Hexagonal KHfBr3 from first principles

KHfBr3 was built from KTiCl3 (P63/mmc) by replacing Ti by Hf, then replacing Cl by Br.

How was it computed?
The geometry is from r2SCAN (VASP, 450 eV cutoff) under symmetry constraints. Single-point runs followed with the hybrid HSE06 (VASP). Values from PBEsol (VASP) and the machine-learned potential MACE-MPA-0 follow a separate relaxation.

Computing times, on virtual CPUs of a shared AMD EPYC server
Method | k-points | One run
r2SCAN (VASP) | 5×5×6 | not given
r2SCAN (GPAW) | 5×5×6 | 10 min on 8 CPUs
PBEsol (VASP) | 5×5×6 | not given
MS-B86bl (VASP) | 5×5×6 | not given
HSE06 (VASP) | 6×6×6 | not given
MACE-MPA-0 | n/a | under 1 s on 1 CPU
One run is the wall time to compute the 10-atom cell from scratch, at fixed geometry with those k-points, plus any analysis of its bands, orbitals and charges, which differs between methods. HSE06 (VASP) takes its exact exchange from every second k-point along each axis.

A machine-learned potential finds that this structure, once disturbed, distorts and gains at least 17 meV per atom. The formation energy's elemental references include the Br2 molecule. HSE06 tends to make a metal's bands too wide and its moments too large, so a GGA is often nearer to measurement. The density of states is a broadened average over interpolated bands, and can be 20% or more from the value at the Fermi level itself.

Where are the atoms?
The crystal is hexagonal (P63/mmc). Its primitive cell in POSCAR format:
KHfBr3
1.0
7.9322 0 0
-3.9661 6.8695 0
0 0 5.535
Br K Hf
6 2 2
Direct
0.8252 0.6504 0.25
0.1748 0.3496 0.75
0.1748 0.8252 0.75
0.8252 0.1748 0.25
0.3496 0.1748 0.25
0.6504 0.8252 0.75
0.3333 0.6667 0.25
0.6667 0.3333 0.75
0 0 0
0 0 0.5

What is known of its stability?
At 0 K, MACE-MPA-0 finds it unstable, with imaginary vibration at the zone centre (down to 37i cm⁻¹).

What does the calculation predict?
Property | Method and value
Formation energy (eV/atom) | r2SCAN gives −1.500, PBEsol gives −1.366, MACE-MPA-0 gives −1.342
Volume per atom (Å³) | r2SCAN gives 30.16, PBEsol gives 29.11, MACE-MPA-0 gives 32.13
Density of states within 0.4 eV of E_F (states/eV per atom) | r2SCAN gives 0.38, HSE06 gives 0.28, PBEsol gives 0.38

It has no band gap in r2SCAN, and the states at the Fermi level are mainly Hf d. It has none in HSE06 either.